Trigonal Sc3Zr2N4 from first principles

The starting structure is a calculated one, made by putting other elements into a structure from the Materials Project or the Crystallography Open Database and relaxing it with the learned potential PET-OMat.

Structure relaxed by r2SCAN in our DFT code. Relaxed separately: the hybrid HSE06 (our DFT code), PBEsol (our DFT code) and the machine-learned potential PET-OMAD-S.

Computing times, on virtual CPUs of a shared AMD EPYC server
Method | k-points | One run
r2SCAN (our DFT code) | 12×12×12 | 1.8 min on 1 CPU
r2SCAN (VASP) | 12×12×12 | not given
PBEsol (our DFT code) | 12×12×12 | 76 s on 1 CPU
r2SCAN+SOC (our DFT code) | 12×12×12 | 1.9 min on 4 CPUs
HSE06 (our DFT code) | 11×11×11 | 37 s on 16 CPUs
PET-OMAD-S | n/a | under 1 s on 1 CPU
One run is the wall time to compute the 9-atom cell from scratch, at fixed geometry with those k-points, plus any analysis of its bands, orbitals and charges, which differs between methods.

HSE06 tends to make a metal's bands too wide and its moments too large, so a GGA is often nearer to measurement. The density of states is a broadened average over interpolated bands, and can be 20% or more from the value at the Fermi level itself.

Trigonal, R-3m (No. 166, hexagonal axes), with a = 3.219 Å, c = 39.640 Å
N 6c (0, 0, 0.1000), 6c (0, 0, 0.3007)
Sc 3a (0, 0, 0), 6c (0, 0, 0.2033)
Zr 6c (0, 0, 0.3998)

At 0 K, PBEsol finds no imaginary vibration at the zone centre.

Property | r2SCAN | HSE06 | PBEsol | PET-OMAD-S
Formation energy (eV/atom) | −1.883 | −1.795 | −1.837 | −1.868
Volume per atom (Å³) | 13.17 | 13.04 | 12.87 | 12.80
Bulk modulus (GPa) | n/a | n/a | n/a | 165
Density of states at E_F (states/eV per atom) | 0.32 | 0.24 | 0.33 | n/a
Highest phonon at Γ (cm⁻¹) | n/a | n/a | 581 | 589

It has no band gap in r2SCAN, and the states at the Fermi level are mainly Sc d and Zr d. It has none in HSE06 either.